Relaxed structures: Sc4RhPd2In

In Sc4RhPd2In, one Pd atom in 8 was replaced by Li, Zn or Au. All runs used one cell of 32 atoms, in which the atoms and the lattice relaxed.

Sc4RhPd2In (R-3m), relaxed in r2SCAN:
{"group": "R-3m", "cell": {"a": 4.731, "c": 23.114}, "sites": [["In", "3b", 0, 0, 0.5], ["Pd", "6c", 0, 0, 0.2448], ["Rh", "3a", 0, 0, 0], ["Sc", "6c", 0, 0, 0.1156], ["Sc", "6c", 0, 0, 0.3683]]}

Sc4RhPd2In (R-3m), relaxed in PBEsol:
{"group": "R-3m", "cell": {"a": 4.688, "c": 22.925}, "sites": [["In", "3b", 0, 0, 0.5], ["Pd", "6c", 0, 0, 0.2449], ["Rh", "3a", 0, 0, 0], ["Sc", "6c", 0, 0, 0.1158], ["Sc", "6c", 0, 0, 0.3684]]}

Sc4RhPd2In (R-3m), relaxed in r2SCAN+SOC:
{"group": "R-3m", "cell": {"a": 4.73, "c": 23.112}, "sites": [["In", "3b", 0, 0, 0.5], ["Pd", "6c", 0, 0, 0.2449], ["Rh", "3a", 0, 0, 0], ["Sc", "6c", 0, 0, 0.1157], ["Sc", "6c", 0, 0, 0.3683]]}

Li substituting for Pd in Sc4RhPd2In (R-3m), 1 in 8, relaxed in r2SCAN:
{"group": "R3m", "cell": {"a": 9.475, "c": 23.177}, "sites": [["In", "3a", 0, 0, 0.4976], ["In", "9b", 0.1723, 0.3445, 0.8349], ["Li", "3a", 0, 0, 0.2442], ["Pd", "3a", 0, 0, 0.7488], ["Pd", "9b", 0.1693, 0.3385, 0.091], ["Pd", "9b", 0.1693, 0.3386, 0.5788], ["Rh", "3a", 0, 0, 0.9962], ["Rh", "9b", 0.0003, 0.5001, 0.0002], ["Sc", "3a", 0, 0, 0.1096], ["Sc", "3a", 0, 0, 0.3697], ["Sc", "3a", 0, 0, 0.6299], ["Sc", "3a", 0, 0, 0.8806], ["Sc", "9b", 0.0023, 0.5011, 0.3685], ["Sc", "9b", 0.0034, 0.5017, 0.6329], ["Sc", "9b", 0.1688, 0.3377, 0.4498], ["Sc", "9b", 0.1707, 0.3413, 0.2184]]}

Li substituting for Pd in Sc4RhPd2In (R-3m), 1 in 8, relaxed in PBEsol:
{"group": "R3m", "cell": {"a": 9.388, "c": 22.985}, "sites": [["In", "3a", 0, 0, 0.4976], ["In", "9b", 0.1719, 0.3438, 0.8349], ["Li", "3a", 0, 0, 0.2444], ["Pd", "3a", 0, 0, 0.7489], ["Pd", "9b", 0.1692, 0.3385, 0.0907], ["Pd", "9b", 0.1693, 0.3386, 0.5789], ["Rh", "3a", 0, 0, 0.9965], ["Rh", "9b", 0.1667, 0.3335, 0.3336], ["Sc", "3a", 0, 0, 0.1103], ["Sc", "3a", 0, 0, 0.3698], ["Sc", "3a", 0, 0, 0.6298], ["Sc", "3a", 0, 0, 0.8806], ["Sc", "9b", 0.0018, 0.5009, 0.3686], ["Sc", "9b", 0.0031, 0.5016, 0.6327], ["Sc", "9b", 0.1688, 0.3377, 0.45], ["Sc", "9b", 0.1704, 0.3407, 0.2181]]}

Li substituting for Pd in Sc4RhPd2In (R-3m), 1 in 8, relaxed in r2SCAN+SOC:
{"group": "R3m", "cell": {"a": 9.473, "c": 23.175}, "sites": [["In", "3a", 0, 0, 0.4975], ["In", "9b", 0.1723, 0.3446, 0.8349], ["Li", "3a", 0, 0, 0.2442], ["Pd", "3a", 0, 0, 0.7486], ["Pd", "9b", 0.1693, 0.3386, 0.579], ["Pd", "9b", 0.1693, 0.3387, 0.091], ["Rh", "3a", 0, 0, 0.9961], ["Rh", "9b", 0.0002, 0.5001, 0.0001], ["Sc", "3a", 0, 0, 0.1096], ["Sc", "3a", 0, 0, 0.3697], ["Sc", "3a", 0, 0, 0.6299], ["Sc", "3a", 0, 0, 0.8806], ["Sc", "9b", 0.0023, 0.5011, 0.3686], ["Sc", "9b", 0.0034, 0.5017, 0.6328], ["Sc", "9b", 0.1689, 0.3378, 0.4499], ["Sc", "9b", 0.1707, 0.3413, 0.2183]]}

Zn substituting for Pd in Sc4RhPd2In (R-3m), 1 in 8, relaxed in r2SCAN:
{"group": "R3m", "cell": {"a": 9.465, "c": 23.13}, "sites": [["In", "3a", 0, 0, 0.4996], ["In", "9b", 0.1674, 0.3349, 0.8336], ["Pd", "3a", 0, 0, 0.7518], ["Pd", "9b", 0.0001, 0.5001, 0.244], ["Pd", "9b", 0.0008, 0.5004, 0.7567], ["Rh", "3a", 0, 0, 0.0003], ["Rh", "9b", 0.0017, 0.5009, 0.9997], ["Sc", "3a", 0, 0, 0.115], ["Sc", "3a", 0, 0, 0.37], ["Sc", "3a", 0, 0, 0.631], ["Sc", "3a", 0, 0, 0.8841], ["Sc", "9b", 0.0005, 0.5003, 0.632], ["Sc", "9b", 0.1668, 0.3335, 0.7014], ["Sc", "9b", 0.1671, 0.3343, 0.449], ["Sc", "9b", 0.1678, 0.3357, 0.2175], ["Zn", "3a", 0, 0, 0.2466]]}

Zn substituting for Pd in Sc4RhPd2In (R-3m), 1 in 8, relaxed in PBEsol:
{"group": "R3m", "cell": {"a": 9.381, "c": 22.939}, "sites": [["In", "3a", 0, 0, 0.4996], ["In", "9b", 0.1675, 0.335, 0.8336], ["Pd", "3a", 0, 0, 0.7519], ["Pd", "9b", 0.0004, 0.5002, 0.7564], ["Pd", "9b", 0.1668, 0.3335, 0.5776], ["Rh", "3a", 0, 0, 0.0002], ["Rh", "9b", 0.0011, 0.5006, 0.9998], ["Sc", "3a", 0, 0, 0.1152], ["Sc", "3a", 0, 0, 0.37], ["Sc", "3a", 0, 0, 0.6309], ["Sc", "3a", 0, 0, 0.8838], ["Sc", "9b", 0.0007, 0.5003, 0.6319], ["Sc", "9b", 0.1668, 0.3336, 0.7015], ["Sc", "9b", 0.1671, 0.3343, 0.4493], ["Sc", "9b", 0.1678, 0.3355, 0.2174], ["Zn", "3a", 0, 0, 0.2461]]}

Zn substituting for Pd in Sc4RhPd2In (R-3m), 1 in 8, relaxed in r2SCAN+SOC:
{"group": "R3m", "cell": {"a": 9.465, "c": 23.129}, "sites": [["In", "3a", 0, 0, 0.4996], ["In", "9b", 0.1675, 0.335, 0.8336], ["Pd", "3a", 0, 0, 0.7516], ["Pd", "9b", 0.0007, 0.5003, 0.7565], ["Pd", "9b", 0.1667, 0.3334, 0.5775], ["Rh", "3a", 0, 0, 0.0002], ["Rh", "9b", 0.0016, 0.5008, 0.9997], ["Sc", "3a", 0, 0, 0.115], ["Sc", "3a", 0, 0, 0.37], ["Sc", "3a", 0, 0, 0.6309], ["Sc", "3a", 0, 0, 0.8841], ["Sc", "9b", 0.0006, 0.5003, 0.632], ["Sc", "9b", 0.1667, 0.3335, 0.7015], ["Sc", "9b", 0.1672, 0.3343, 0.4491], ["Sc", "9b", 0.1679, 0.3358, 0.2175], ["Zn", "3a", 0, 0, 0.2466]]}

Au substituting for Pd in Sc4RhPd2In (R-3m), 1 in 8, relaxed in r2SCAN:
{"group": "R3m", "cell": {"a": 9.476, "c": 23.149}, "sites": [["Au", "3a", 0, 0, 0.2417], ["In", "3a", 0, 0, 0.4992], ["In", "9b", 0.1668, 0.3336, 0.8331], ["Pd", "3a", 0, 0, 0.7547], ["Pd", "9b", 0.1677, 0.3355, 0.5781], ["Pd", "9b", 0.1678, 0.3356, 0.0896], ["Rh", "3a", 0, 0, 0.999], ["Rh", "9b", 0.1679, 0.3358, 0.3341], ["Sc", "3a", 0, 0, 0.1136], ["Sc", "3a", 0, 0, 0.3689], ["Sc", "3a", 0, 0, 0.6316], ["Sc", "3a", 0, 0, 0.8837], ["Sc", "9b", 0.0003, 0.5001, 0.3683], ["Sc", "9b", 0.001, 0.5005, 0.6321], ["Sc", "9b", 0.1669, 0.3338, 0.4493], ["Sc", "9b", 0.1687, 0.3374, 0.218]]}

Au substituting for Pd in Sc4RhPd2In (R-3m), 1 in 8, relaxed in PBEsol:
{"group": "R3m", "cell": {"a": 9.392, "c": 22.96}, "sites": [["Au", "3a", 0, 0, 0.2414], ["In", "3a", 0, 0, 0.499], ["In", "9b", 0.1673, 0.3347, 0.8332], ["Pd", "3a", 0, 0, 0.7542], ["Pd", "9b", 0.168, 0.336, 0.0895], ["Pd", "9b", 0.1681, 0.3363, 0.5785], ["Rh", "3a", 0, 0, 0.9985], ["Rh", "9b", 0.1679, 0.3358, 0.3342], ["Sc", "3a", 0, 0, 0.1134], ["Sc", "3a", 0, 0, 0.3689], ["Sc", "3a", 0, 0, 0.6315], ["Sc", "3a", 0, 0, 0.883], ["Sc", "9b", 0.0003, 0.5001, 0.3685], ["Sc", "9b", 0.001, 0.5005, 0.632], ["Sc", "9b", 0.1671, 0.3342, 0.4496], ["Sc", "9b", 0.1689, 0.3379, 0.2179]]}

Au substituting for Pd in Sc4RhPd2In (R-3m), 1 in 8, relaxed in r2SCAN+SOC:
{"group": "R3m", "cell": {"a": 9.474, "c": 23.142}, "sites": [["Au", "3a", 0, 0, 0.2416], ["In", "3a", 0, 0, 0.4993], ["In", "9b", 0, 0.5, 0.4997], ["Pd", "3a", 0, 0, 0.7548], ["Pd", "9b", 0.1676, 0.3353, 0.0894], ["Pd", "9b", 0.1677, 0.3354, 0.5781], ["Rh", "3a", 0, 0, 0.9991], ["Rh", "9b", 0.1679, 0.3357, 0.3341], ["Sc", "3a", 0, 0, 0.1139], ["Sc", "3a", 0, 0, 0.3688], ["Sc", "3a", 0, 0, 0.6317], ["Sc", "3a", 0, 0, 0.8838], ["Sc", "9b", 0.0001, 0.5001, 0.3683], ["Sc", "9b", 0.0007, 0.5003, 0.632], ["Sc", "9b", 0.1669, 0.3337, 0.4493], ["Sc", "9b", 0.1685, 0.3369, 0.218]]}
